Relaxed structures: Ba2SnBiO6

In Ba2SnBiO6, every Bi atom was replaced by Nb or Sb. Each began in the structure of Ba2SnBiO6, and the atoms and the lattice relaxed within its symmetry.

Ba2SnBiO6 (Fm-3m), relaxed in vdW-DF-cx (SIESTA):
{"group": "Fm-3m", "cell": {"a": 8.593}, "sites": [["Ba", "8c", 0.25, 0.25, 0.25], ["Bi", "4a", 0, 0, 0], ["O", "24e", 0, 0, 0.2573], ["Sn", "4b", 0, 0, 0.5]]}

Ba2SnNbO6 (Fm-3m), unstable to distortion according to a learned potential, relaxed in OFR2 (VASP):
{"group": "Fm-3m", "cell": {"a": 8.39}, "sites": [["Ba", "8c", 0.25, 0.25, 0.25], ["Nb", "4a", 0, 0, 0], ["O", "24e", 0, 0, 0.237], ["Sn", "4b", 0, 0, 0.5]]}

Ba2SnNbO6 (Fm-3m), unstable to distortion according to a learned potential, relaxed in vdW-DF-cx (SIESTA):
{"group": "Fm-3m", "cell": {"a": 8.448}, "sites": [["Ba", "8c", 0.25, 0.25, 0.25], ["Nb", "4a", 0, 0, 0], ["O", "24e", 0, 0, 0.236], ["Sn", "4b", 0, 0, 0.5]]}

Ba2SnSbO6 (Fm-3m), relaxed in PBEsol (VASP):
{"group": "Fm-3m", "cell": {"a": 8.356}, "sites": [["Ba", "8c", 0.25, 0.25, 0.25], ["O", "24e", 0, 0, 0.2478], ["Sb", "4a", 0, 0, 0], ["Sn", "4b", 0, 0, 0.5]]}

Ba2SnSbO6 (Fm-3m), relaxed in OFR2 (VASP):
{"group": "Fm-3m", "cell": {"a": 8.361}, "sites": [["Ba", "8c", 0.25, 0.25, 0.25], ["O", "24e", 0, 0, 0.2482], ["Sb", "4a", 0, 0, 0], ["Sn", "4b", 0, 0, 0.5]]}

Ba2SnSbO6 (Fm-3m), relaxed in vdW-DF-cx (SIESTA):
{"group": "Fm-3m", "cell": {"a": 8.45}, "sites": [["Ba", "8c", 0.25, 0.25, 0.25], ["O", "24e", 0, 0, 0.2493], ["Sb", "4a", 0, 0, 0], ["Sn", "4b", 0, 0, 0.5]]}

Ba2SnNbO6 (Fm-3m), held on the lattice of Ba2SnBiO6, relaxed in r2SCAN (VASP):
{"group": "Fm-3m", "cell": {"a": 8.523}, "sites": [["Ba", "8c", 0.25, 0.25, 0.25], ["Nb", "4a", 0, 0, 0], ["O", "24e", 0, 0, 0.2357], ["Sn", "4b", 0, 0, 0.5]]}

Ba2SnNbO6 (Fm-3m), held on the lattice of Ba2SnBiO6, relaxed in PBEsol (VASP):
{"group": "Fm-3m", "cell": {"a": 8.493}, "sites": [["Ba", "8c", 0.25, 0.25, 0.25], ["Nb", "4a", 0, 0, 0], ["O", "24e", 0, 0, 0.2355], ["Sn", "4b", 0, 0, 0.5]]}

Ba2SnNbO6 (Fm-3m), held on the lattice of Ba2SnBiO6, relaxed in OFR2 (VASP):
{"group": "Fm-3m", "cell": {"a": 8.497}, "sites": [["Ba", "8c", 0.25, 0.25, 0.25], ["Nb", "4a", 0, 0, 0], ["O", "24e", 0, 0, 0.2358], ["Sn", "4b", 0, 0, 0.5]]}

Ba2SnNbO6 (Fm-3m), held on the lattice of Ba2SnBiO6, relaxed in vdW-DF-cx (SIESTA):
{"group": "Fm-3m", "cell": {"a": 8.593}, "sites": [["Ba", "8c", 0.25, 0.25, 0.25], ["Nb", "4a", 0, 0, 0], ["O", "24e", 0, 0, 0.2345], ["Sn", "4b", 0, 0, 0.5]]}
